Relaxed structures: CdTe

A uniaxial stress strained CdTe along [110]. Positive strain is tensile. The atoms and the rest of the lattice relaxed, so that the only stress is the imposed one.

CdTe (F-43m), -1.6% uniaxial strain along [110], relaxed in HSE06 (our DFT code):
{"group": "Imm2", "cell": {"a": 4.567, "b": 4.642, "c": 6.629}, "sites": [["Cd", "2a", 0, 0, 0.9984], ["Te", "2b", 0, 0.5, 0.7516]]}

CdTe (F-43m), -1.6% uniaxial strain along [110], relaxed in PBEsol (VASP):
{"group": "Imm2", "cell": {"a": 4.518, "b": 4.593, "c": 6.561}, "sites": [["Cd", "2a", 0, 0, 0.9983], ["Te", "2b", 0, 0.5, 0.7517]]}

CdTe (F-43m), -1.6% uniaxial strain along [110], relaxed in r2SCAN (our DFT code):
{"group": "Imm2", "cell": {"a": 4.563, "b": 4.637, "c": 6.628}, "sites": [["Cd", "2a", 0, 0, 0.9984], ["Te", "2b", 0, 0.5, 0.7516]]}

CdTe (F-43m), -1.6% uniaxial strain along [110], relaxed in LDA (Quantum ESPRESSO):
{"group": "Imm2", "cell": {"a": 4.469, "b": 4.544, "c": 6.493}, "sites": [["Cd", "2a", 0, 0, 0.9983], ["Te", "2b", 0, 0.5, 0.7517]]}

CdTe (F-43m), -1.6% uniaxial strain along [110], relaxed in MS2 (VASP):
{"group": "Imm2", "cell": {"a": 4.534, "b": 4.609, "c": 6.584}, "sites": [["Cd", "2a", 0, 0, 0.9983], ["Te", "2b", 0, 0.5, 0.7517]]}

CdTe (F-43m), -1.6% uniaxial strain along [110], relaxed in PBEsol+D3 (SIESTA):
{"group": "Imm2", "cell": {"a": 4.494, "b": 4.568, "c": 6.535}, "sites": [["Cd", "2a", 0, 0, 0.9982], ["Te", "2b", 0, 0.5, 0.7518]]}

CdTe (F-43m), -0.8% uniaxial strain along [110], relaxed in HSE06 (our DFT code):
{"group": "Imm2", "cell": {"a": 4.604, "b": 4.642, "c": 6.597}, "sites": [["Cd", "2a", 0, 0, 0.9992], ["Te", "2b", 0, 0.5, 0.7508]]}

CdTe (F-43m), -0.8% uniaxial strain along [110], relaxed in PBEsol (VASP):
{"group": "Imm2", "cell": {"a": 4.555, "b": 4.592, "c": 6.527}, "sites": [["Cd", "2a", 0, 0, 0.9992], ["Te", "2b", 0, 0.5, 0.7508]]}

CdTe (F-43m), -0.8% uniaxial strain along [110], relaxed in r2SCAN (our DFT code):
{"group": "Imm2", "cell": {"a": 4.6, "b": 4.637, "c": 6.593}, "sites": [["Cd", "2a", 0, 0, 0.9992], ["Te", "2b", 0, 0.5, 0.7508]]}

CdTe (F-43m), -0.8% uniaxial strain along [110], relaxed in LDA (Quantum ESPRESSO):
{"group": "Imm2", "cell": {"a": 4.506, "b": 4.543, "c": 6.459}, "sites": [["Cd", "2a", 0, 0, 0.9991], ["Te", "2b", 0, 0.5, 0.7509]]}

CdTe (F-43m), -0.8% uniaxial strain along [110], relaxed in MS2 (VASP):
{"group": "Imm2", "cell": {"a": 4.571, "b": 4.609, "c": 6.551}, "sites": [["Cd", "2a", 0, 0, 0.9991], ["Te", "2b", 0, 0.5, 0.7509]]}

CdTe (F-43m), -0.8% uniaxial strain along [110], relaxed in PBEsol+D3 (SIESTA):
{"group": "Imm2", "cell": {"a": 4.531, "b": 4.567, "c": 6.498}, "sites": [["Cd", "2a", 0, 0, 0.9991], ["Te", "2b", 0, 0.5, 0.7509]]}

CdTe (F-43m), +0.8% uniaxial strain along [110], relaxed in HSE06 (our DFT code):
{"group": "Imm2", "cell": {"a": 4.641, "b": 4.678, "c": 6.53}, "sites": [["Cd", "2a", 0, 0, 0.0008], ["Te", "2b", 0, 0.5, 0.2492]]}

CdTe (F-43m), +0.8% uniaxial strain along [110], relaxed in r2SCAN (our DFT code):
{"group": "Imm2", "cell": {"a": 4.638, "b": 4.674, "c": 6.522}, "sites": [["Cd", "2a", 0, 0, 0.0008], ["Te", "2b", 0, 0.5, 0.2492]]}

CdTe (F-43m), +0.8% uniaxial strain along [110], relaxed in LDA (Quantum ESPRESSO):
{"group": "Imm2", "cell": {"a": 4.542, "b": 4.578, "c": 6.389}, "sites": [["Cd", "2a", 0, 0, 0.0008], ["Te", "2b", 0, 0.5, 0.2492]]}

CdTe (F-43m), +0.8% uniaxial strain along [110], relaxed in MS2 (VASP):
{"group": "Imm2", "cell": {"a": 4.608, "b": 4.644, "c": 6.481}, "sites": [["Cd", "2a", 0, 0, 0.0008], ["Te", "2b", 0, 0.5, 0.2492]]}

CdTe (F-43m), +0.8% uniaxial strain along [110], relaxed in PBEsol+D3 (SIESTA):
{"group": "Imm2", "cell": {"a": 4.567, "b": 4.604, "c": 6.421}, "sites": [["Cd", "2a", 0, 0, 0.0009], ["Te", "2b", 0, 0.5, 0.2491]]}

CdTe (F-43m), +1.6% uniaxial strain along [110], relaxed in HSE06 (our DFT code):
{"group": "Imm2", "cell": {"a": 4.64, "b": 4.715, "c": 6.496}, "sites": [["Cd", "2a", 0, 0, 0.0015], ["Te", "2b", 0, 0.5, 0.2485]]}

CdTe (F-43m), +1.6% uniaxial strain along [110], relaxed in r2SCAN (our DFT code):
{"group": "Imm2", "cell": {"a": 4.638, "b": 4.711, "c": 6.485}, "sites": [["Cd", "2a", 0, 0, 0.0015], ["Te", "2b", 0, 0.5, 0.2485]]}

CdTe (F-43m), +1.6% uniaxial strain along [110], relaxed in LDA (Quantum ESPRESSO):
{"group": "Imm2", "cell": {"a": 4.542, "b": 4.615, "c": 6.354}, "sites": [["Cd", "2a", 0, 0, 0.0017], ["Te", "2b", 0, 0.5, 0.2483]]}

CdTe (F-43m), +1.6% uniaxial strain along [110], relaxed in MS2 (VASP):
{"group": "Imm2", "cell": {"a": 4.608, "b": 4.681, "c": 6.444}, "sites": [["Cd", "2a", 0, 0, 0.0017], ["Te", "2b", 0, 0.5, 0.2483]]}

CdTe (F-43m), +1.6% uniaxial strain along [110], relaxed in PBEsol+D3 (SIESTA):
{"group": "Imm2", "cell": {"a": 4.566, "b": 4.64, "c": 6.382}, "sites": [["Cd", "2a", 0, 0, 0.0018], ["Te", "2b", 0, 0.5, 0.2482]]}

CdTe (F-43m), +1.6% uniaxial strain along [110], other dimensions held, relaxed in HSE06 (our DFT code):
{"group": "Imm2", "cell": {"a": 4.641, "b": 4.715, "c": 6.563}, "sites": [["Cd", "2a", 0, 0, 0.0015], ["Te", "2b", 0, 0.5, 0.2485]]}

CdTe (F-43m), +1.6% uniaxial strain along [110], other dimensions held, relaxed in PBEsol (VASP):
{"group": "Imm2", "cell": {"a": 4.591, "b": 4.665, "c": 6.493}, "sites": [["Cd", "2a", 0, 0, 0.0015], ["Te", "2b", 0, 0.5, 0.2485]]}

CdTe (F-43m), +1.6% uniaxial strain along [110], other dimensions held, relaxed in r2SCAN (our DFT code):
{"group": "Imm2", "cell": {"a": 4.637, "b": 4.711, "c": 6.558}, "sites": [["Cd", "2a", 0, 0, 0.0015], ["Te", "2b", 0, 0.5, 0.2485]]}

CdTe (F-43m), +1.6% uniaxial strain along [110], other dimensions held, relaxed in LDA (Quantum ESPRESSO):
{"group": "Imm2", "cell": {"a": 4.542, "b": 4.615, "c": 6.423}, "sites": [["Cd", "2a", 0, 0, 0.0016], ["Te", "2b", 0, 0.5, 0.2484]]}

CdTe (F-43m), +1.6% uniaxial strain along [110], other dimensions held, relaxed in MS2 (VASP):
{"group": "Imm2", "cell": {"a": 4.608, "b": 4.681, "c": 6.516}, "sites": [["Cd", "2a", 0, 0, 0.0016], ["Te", "2b", 0, 0.5, 0.2484]]}

CdTe (F-43m), +1.6% uniaxial strain along [110], other dimensions held, relaxed in PBEsol+D3 (SIESTA):
{"group": "Imm2", "cell": {"a": 4.567, "b": 4.64, "c": 6.459}, "sites": [["Cd", "2a", 0, 0, 0.0017], ["Te", "2b", 0, 0.5, 0.2483]]}
